SrIrAlO6 (P-31c)

SrIrAlO6 was modelled from BaIrAlO6 (P312) by rearranging the Al and Ir atoms into a pattern of space group P-31c, then replacing Ba by Sr.

How was it computed?
We optimised the atoms and lattice with plane-wave r2SCAN in VASP, keeping the symmetry. For comparison we relaxed it with the machine-learned potential SevenNet-0 and GAM (VASP).

Computing times, on virtual CPUs of a shared Intel Xeon server
Method | k-points | One run
r2SCAN (VASP) | 5×5×2 | not given
r2SCAN (GPAW) | 5×5×2 | 24 min on 8 CPUs
GAM (VASP) | 5×5×2 | not given
MS2 (VASP) | 5×5×2 | not given
SevenNet-0 | n/a | under 1 s on 1 CPU
One run is the wall time to compute the 18-atom cell from scratch, at fixed geometry with those k-points, plus any analysis of its bands, orbitals and charges, which differs between methods.

GAM is a nonseparable gradient functional of the Minnesota family, made for molecules, including those with transition metals.

What does the calculation predict?
Method | Formation energy (eV/atom) | Volume per atom (Å³) | Bulk modulus (GPa) | Highest TO phonon at Γ (cm⁻¹)
r2SCAN | −1.945 | 13.27 | n/a | n/a
SevenNet-0 | −1.808 | 13.52 | 81 | 659
GAM | −1.399 | 13.59 | n/a | 693

It has no band gap in r2SCAN.

What is known of its stability?
At 0 K, GAM finds no imaginary vibration at the zone centre.

Where are the atoms?
The crystal is trigonal (P-31c). Its primitive cell in extended XYZ format, in Å:
18
Lattice="5.0461 0 0 -2.5231 4.3701 0 0 0 10.8356" pbc="T T T"
O -0.934 1.652 3.753
O 4.09 1.639 9.171
O 1.567 2.735 3.753
O 1.589 2.722 9.171
O -0.621 4.359 3.753
O 1.902 0.015 9.171
O 0.629 4.359 1.665
O 3.152 0.015 7.083
O 0.941 1.652 1.665
O 0.964 1.639 7.083
O -1.559 2.735 1.665
O 3.464 2.722 7.083
Al 0.004 2.916 2.709
Al 2.527 1.459 8.127
Ir 0.004 2.916 8.127
Ir 2.527 1.459 2.709
Sr 0.004 0.002 0
Sr 0.004 0.002 5.418

Sr has 6 O at 2.52 Å; Al has 6 O at 1.89 Å; Ir has 6 O at 1.91 Å.